MgCdZn4S4Se2 (C222)

MgCdZn4S4Se2 was derived from MgZn2S2Se (I-4m2; itself made from ZnS by substitution) by replacing 50% of the Mg by Cd in an ordered pattern.

Method
PBE: plane-wave DFT (VASP), gave the structure
HSE06@PBE: hybrid DFT (GPAW), at the PBE geometry
PET-OMat-S: machine-learned potential, relaxed for itself

Computing times, on virtual CPUs of a shared server
Method | k-points | One run
PBE (VASP) | 4×4×4 | not given
GLLB-SC (GPAW) | 4×4×4 | 4.4 min on 2 CPUs
HSE06@PBE (GPAW) | 2×3×3 | 3.9 min on 4 CPUs
PET-OMat-S | n/a | under 1 s on 1 CPU
One run is the wall time to compute the 12-atom cell from scratch, at fixed geometry with those k-points, plus any analysis of its bands, orbitals and charges, which differs between methods.

The formation energy's elemental references include the S8 molecule.

Structure
data_MgCdZn4S4Se2
_symmetry_space_group_name_H-M 'C222'
_symmetry_Int_Tables_number 21
_cell_length_a 5.652
_cell_length_b 17.07
_cell_length_c 5.648
_cell_angle_alpha 90
_cell_angle_beta 90
_cell_angle_gamma 90
loop_
_atom_site_label
_atom_site_fract_x
_atom_site_fract_y
_atom_site_fract_z
Cd1 0 0 0
Mg1 0 0.5 0.5
S1 0.257 0.0885 0.7424
Zn1 0 0.1652 0.5
Zn2 0 0.3355 0
Se1 0.25 0.25 0.2484

Mg has 4 S at 2.46 Å; Zn has 2 S at 2.38 to 2.39 and 2 Se at 2.47 Å; Cd has 4 S at 2.55 Å.

Stability
At 0 K, PET-OMat-S finds no imaginary vibration in a supercell of 48 atoms.

Properties
Band gap (eV): PBE gives 1.59, HSE06@PBE gives 2.57
Formation energy (eV/atom): PBE gives −0.834, PET-OMat-S gives −0.843
Volume per atom (Å³): PBE gives 22.71, PET-OMat-S gives 22.75
Bulk modulus (GPa): PET-OMat-S gives 59
Harmonic-mean electron mass (m_e): PBE gives 0.151
Harmonic-mean hole mass (m_e): PBE gives 0.36

In PBE the gap is direct in this ordered cell; the valence edge is mainly Se p and S p; the conduction edge is mainly Zn s and S s.